Relaxed structures: RbCaCl3

Films of RbCaCl3 with (100) faces were cut to different thicknesses. Each has the bulk's composition, and bare surfaces. Indices refer to the conventional cell of the ordered crystal (P4/mbm). The in-plane lattice was held at the bulk's, and all atoms relaxed.

RbCaCl3 (P4/mbm), relaxed in WC (SIESTA):
{"group": "P4/mbm", "cell": {"a": 7.361, "c": 5.42}, "sites": [["Ca", "2a", 0, 0, 0], ["Cl", "2b", 0, 0, 0.5], ["Cl", "4g", 0.1845, 0.6845, 0], ["Rb", "2c", 0, 0.5, 0.5]]}

The (100) surface of RbCaCl3 (P4/mbm), 3.7 Å film, relaxed in HSE06 (VASP):
5
Lattice="7.4977 0 0 0 5.4731 0 0 0 15.7525" pbc="T T F"
Cl 6.052 0 6.701
Ca 3.749 0 7.876
Rb 0 2.737 7.876
Cl 3.749 2.737 7.876
Cl 1.446 0 9.052

The (100) surface of RbCaCl3 (P4/mbm), 3.7 Å film, relaxed in PBEsol (GPAW):
5
Lattice="7.3569 0 0 0 5.4011 0 0 0 15.7525" pbc="T T F"
Cl 5.962 0 6.704
Ca 3.678 0 7.876
Rb 0 2.701 7.876
Cl 3.678 2.701 7.876
Cl 1.395 0 9.049

The (100) surface of RbCaCl3 (P4/mbm), 3.7 Å film, relaxed in r2SCAN (VASP):
5
Lattice="7.4406 0 0 0 5.4537 0 0 0 15.7525" pbc="T T F"
Cl 6.02 0 6.685
Ca 3.72 0 7.876
Rb 0 2.727 7.876
Cl 3.72 2.727 7.876
Cl 1.42 0 9.068

The (100) surface of RbCaCl3 (P4/mbm), 3.7 Å film, relaxed in WC (SIESTA):
5
Lattice="7.3602 0 0 0 5.4203 0 0 0 15.7525" pbc="T T F"
Cl 5.968 0 6.715
Ca 3.68 0 7.876
Rb 0 2.71 7.876
Cl 3.68 2.71 7.876
Cl 1.392 0 9.037

The (100) surface of RbCaCl3 (P4/mbm), 7.4 Å film, relaxed in HSE06 (VASP):
10
Lattice="7.4977 0 0 0 5.4731 0 0 0 19.4361" pbc="T T F"
Cl 5.745 0 6.44
Rb 7.286 2.737 7.343
Ca 4.057 0 8.401
Cl 1.377 0 8.542
Cl 4.028 2.737 8.572
Cl 5.126 0 10.894
Cl 0.279 2.737 10.864
Ca 0.308 0 11.035
Rb 3.538 2.737 12.093
Cl 1.996 0 12.996

The (100) surface of RbCaCl3 (P4/mbm), 7.4 Å film, relaxed in PBEsol (GPAW):
10
Lattice="7.3569 0 0 0 5.4011 0 0 0 19.4361" pbc="T T F"
Cl 5.647 0 6.479
Rb 7.146 2.701 7.392
Ca 3.984 0 8.431
Cl 1.331 0 8.525
Cl 3.963 2.701 8.625
Cl 0.285 2.701 10.811
Cl 5.009 0 10.911
Ca 0.306 0 11.005
Rb 3.467 2.701 12.044
Cl 1.968 0 12.957

The (100) surface of RbCaCl3 (P4/mbm), 7.4 Å film, relaxed in r2SCAN (VASP):
10
Lattice="7.4406 0 0 0 5.4537 0 0 0 19.4361" pbc="T T F"
Cl 5.72 0 6.446
Rb 7.248 2.727 7.384
Ca 4.023 0 8.396
Cl 1.349 0 8.549
Cl 3.982 2.727 8.581
Cl 5.07 0 10.887
Cl 0.261 2.727 10.855
Ca 0.303 0 11.04
Rb 3.527 2.727 12.052
Cl 2 0 12.99

The (100) surface of RbCaCl3 (P4/mbm), 7.4 Å film, relaxed in WC (SIESTA):
10
Lattice="7.3602 0 0 0 5.4203 0 0 0 19.4361" pbc="T T F"
Cl 5.672 0 6.502
Rb 7.146 2.71 7.443
Ca 3.985 0 8.423
Cl 1.325 0 8.528
Cl 3.952 2.71 8.627
Cl 0.272 2.71 10.809
Cl 5.005 0 10.908
Ca 0.305 0 11.013
Rb 3.466 2.71 11.993
Cl 1.992 0 12.934

The (100) surface of RbCaCl3 (P4/mbm), 11.1 Å film, relaxed in HSE06 (VASP):
15
Lattice="7.4977 0 0 0 5.4731 0 0 0 23.1197" pbc="T T F"
Cl 5.856 0 6.43
Rb 7.163 2.737 7.766
Ca 3.762 0 7.958
Cl 3.511 2.737 7.953
Cl 1.281 0 9.115
Cl 5.119 0 10.254
Ca 0 0 11.56
Cl 0 2.737 11.56
Rb 3.749 2.737 11.56
Cl 2.379 0 12.865
Cl 6.217 0 14.005
Ca 3.736 0 15.162
Cl 3.986 2.737 15.167
Rb 0.335 2.737 15.354
Cl 1.641 0 16.69

The (100) surface of RbCaCl3 (P4/mbm), 11.1 Å film, relaxed in PBEsol (GPAW):
15
Lattice="7.3569 0 0 0 5.4011 0 0 0 23.1197" pbc="T T F"
Cl 5.795 0 6.519
Rb 6.996 2.701 7.915
Ca 3.688 0 7.984
Cl 3.454 2.701 8.037
Cl 1.245 0 9.15
Cl 5.009 0 10.27
Ca 0 0 11.56
Cl 0 2.701 11.56
Rb 3.678 2.701 11.56
Cl 2.348 0 12.849
Cl 6.112 0 13.97
Ca 3.669 0 15.135
Cl 3.903 2.701 15.082
Rb 0.361 2.701 15.205
Cl 1.562 0 16.601

The (100) surface of RbCaCl3 (P4/mbm), 11.1 Å film, relaxed in r2SCAN (VASP):
15
Lattice="7.4406 0 0 0 5.4537 0 0 0 23.1197" pbc="T T F"
Cl 5.879 0 6.475
Ca 3.739 0 7.936
Rb 7.098 2.727 7.903
Cl 3.496 2.727 7.982
Cl 1.294 0 9.152
Cl 5.082 0 10.239
Ca 0 0 11.56
Cl 0 2.727 11.56
Rb 3.72 2.727 11.56
Cl 2.359 0 12.88
Cl 6.147 0 13.967
Cl 3.945 2.727 15.137
Ca 3.701 0 15.184
Rb 0.343 2.727 15.216
Cl 1.562 0 16.645

The (100) surface of RbCaCl3 (P4/mbm), 11.1 Å film, relaxed in WC (SIESTA):
15
Lattice="7.3602 0 0 0 5.4203 0 0 0 23.1197" pbc="T T F"
Cl 5.806 0 6.551
Ca 3.693 0 7.992
Rb 6.981 2.71 7.972
Cl 3.462 2.71 8.078
Cl 1.232 0 9.143
Cl 5.001 0 10.291
Ca 0 0 11.56
Cl 0 2.71 11.56
Rb 3.68 2.71 11.56
Cl 2.359 0 12.828
Cl 6.128 0 13.977
Cl 3.898 2.71 15.042
Ca 3.667 0 15.127
Rb 0.379 2.71 15.148
Cl 1.554 0 16.569
